Ba3Tl2P4 (C2/c)

Ba3Tl2P4 was built from Ba3In2P4 (C2/c) by replacing In by Tl.

The geometry is from r2SCAN (VASP, 520 eV cutoff) under symmetry constraints. Single-point runs followed with the hybrid HSE06 (VASP). Values from PBEsol (VASP) follow a separate relaxation.

Computing times, on virtual CPUs of a shared Intel Xeon server
Method | k-points | One run
r2SCAN (VASP) | 4×4×5 | 6.5 min on 16 CPUs
PBEsol (VASP) | 4×4×5 | 4.9 min on 16 CPUs
HSE06 (VASP) | 2×2×3 | 12 min on 16 CPUs
One run is the wall time to compute the 18-atom cell from scratch, at fixed geometry with those k-points, plus any analysis of its bands, orbitals and charges, which differs between methods.

Spin-orbit coupling is left out of the properties listed below, though the crystal holds Tl. The formation energy's elemental references include orthorhombic P.

Method | Band gap (eV) | Formation energy (eV/atom) | Volume per atom (Å³) | Harmonic-mean electron mass (m_e)
r2SCAN | 0.91 | −0.788 | 31.11 | 0.344
HSE06 | 1.27 | n/a | n/a | n/a
PBEsol | 0.65 | −0.645 | 29.83 | 0.295

In r2SCAN the gap is indirect; the valence edge is mainly P p; the conduction edge is mainly Tl s and P p.

At 0 K, the machine-learned potential SevenNet-0 finds no imaginary vibration in a supercell of 36 atoms.

The crystal is monoclinic (C2/c). Its primitive cell in fractional coordinates:
a, b, c = 8.944, 8.944, 7.21 Å; α, β, γ = 89.51°, 89.51°, 76.13°
P 0.7863 0.4422 0.0262
P 0.2137 0.5578 0.9738
P 0.5578 0.2137 0.4738
P 0.4422 0.7863 0.5262
P 0.0656 0.2438 0.5618
P 0.9344 0.7562 0.4382
P 0.7562 0.9344 0.9382
P 0.2438 0.0656 0.0618
Tl 0.08 0.3239 0.9105
Tl 0.92 0.6761 0.0895
Tl 0.6761 0.92 0.5895
Tl 0.3239 0.08 0.4105
Ba 0.9003 0.0997 0.25
Ba 0.0997 0.9003 0.75
Ba 0.7518 0.4965 0.5453
Ba 0.2482 0.5035 0.4547
Ba 0.5035 0.2482 0.9547
Ba 0.4965 0.7518 0.0453